Computed properties of YReCo4 (F-43m)

YReCo4 was derived from YMnNi4 (F-43m) by replacing Mn by Re, then replacing Ni by Co.

Method
We optimised the atoms and lattice with plane-wave r2SCAN in VASP, keeping the symmetry. For comparison we relaxed it with PBEsol (VASP) and the machine-learned potential MACE-MPA-0.

Computing times, on virtual CPUs of a shared AMD EPYC server
Method | k-points | One run
r2SCAN (VASP) | 10×10×10 | not given
PBEsol (VASP) | 10×10×10 | not given
r2SCAN+rVV10 (VASP) | 10×10×10 | not given
MACE-MPA-0 | n/a | under 1 s on 1 CPU
PBEsol+DMFT (w2dynamics) | 16×16×16 | 7.9 min on 8 CPUs
One run is the wall time to compute the 6-atom cell from scratch, at fixed geometry with those k-points, plus any analysis of its bands, orbitals and charges, which differs between methods. DMFT's k-points and times are for primitive cells, which can have fewer atoms, and one run covers its bands and all the iterations of its loop.

r2SCAN tends to overstate a metal's moments. The density of states is a broadened average over interpolated bands, and can be 20% or more from the value at the Fermi level itself. Bulk YReCo4 was computed with parallel spins. At its relaxed geometry under PBEsol, one antiparallel start ends about 20 meV per magnetic atom higher, and no other order was tried. That test may not hold for r2SCAN, which finds much larger moments.

Properties
Property | r2SCAN | PBEsol | MACE-MPA-0
Formation energy (eV/atom) | 0.095 | 0.124 | 0.106
Spin moment per atom (μB) | 1.37 | 0.97 | n/a
Volume per atom (Å³) | 13.76 | 13.06 | 13.84
Density of states at E_F (states/eV per atom) | 0.96 | 1.64 | n/a

It has no band gap in r2SCAN, and the states at the Fermi level are mainly Co d. In Quantum ESPRESSO, PBEsol gives a spin moment per atom of 1.10 μB (while in VASP it gives 0.97 μB) and a density of states at E_F of 1.49 states/eV per atom (while in VASP it gives 1.64 states/eV per atom). Dynamical mean-field theory (PBEsol+DMFT in w2dynamics; U = 7.3 eV and J = 0.88 eV on Co d) describes the paramagnet at 600 K. Such results depend on U and J. The paramagnet is a Fermi liquid. It has a mass enhancement of 1.6 and no large unscreened d moment.

Stability
At 0 K, MACE-MPA-0 finds it unstable, with imaginary vibration at the zone centre (down to 31i cm⁻¹). In r2SCAN it is unstable against its elements.

Structure
The crystal is cubic (F-43m). Its primitive cell in extended XYZ format, in Å:
6
Lattice="0 3.456 3.456 3.456 0 3.456 3.456 3.456 0" pbc="T T T"
Re 5.184 5.184 5.184
Co 4.314 2.598 4.314
Co 4.314 4.314 2.598
Co 2.598 2.598 2.598
Co 2.598 4.314 4.314
Y 0 0 0